Relaxed structures: CaCo2CO

Hydrostatic pressure was applied to CaCo2CO. The atoms and the lattice relaxed at each pressure.

CaCo2CO (Fmmm), unstable to distortion according to a learned potential, relaxed in PBE (GPAW):
{"group": "Fmmm", "cell": {"a": 7.703, "b": 8.651, "c": 8.756}, "sites": [["C", "8h", 0, 0.1605, 0], ["Ca", "8f", 0.25, 0.25, 0.25], ["Co", "8h", 0, 0.1386, 0.5], ["Co", "8i", 0, 0, 0.1319], ["O", "8i", 0, 0, 0.3351]]}

CaCo2CO (Fmmm), at 2 GPa, relaxed in PBE (GPAW):
{"group": "Fmmm", "cell": {"a": 7.465, "b": 8.627, "c": 8.746}, "sites": [["C", "8h", 0, 0.1609, 0], ["Ca", "8f", 0.25, 0.25, 0.25], ["Co", "8h", 0, 0.1381, 0.5], ["Co", "8i", 0, 0, 0.1316], ["O", "8i", 0, 0, 0.3346]]}

CaCo2CO (Fmmm), at 4 GPa, relaxed in PBE (GPAW):
{"group": "Fmmm", "cell": {"a": 7.276, "b": 8.604, "c": 8.735}, "sites": [["C", "8h", 0, 0.1611, 0], ["Ca", "8f", 0.25, 0.25, 0.25], ["Co", "8h", 0, 0.1377, 0.5], ["Co", "8i", 0, 0, 0.1313], ["O", "8i", 0, 0, 0.3342]]}

CaCo2CO (Fmmm), at 8 GPa, relaxed in PBE (GPAW):
{"group": "Fmmm", "cell": {"a": 6.951, "b": 8.57, "c": 8.719}, "sites": [["C", "8h", 0, 0.1617, 0], ["Ca", "8f", 0.25, 0.25, 0.25], ["Co", "8h", 0, 0.1369, 0.5], ["Co", "8i", 0, 0, 0.1307], ["O", "8i", 0, 0, 0.3334]]}
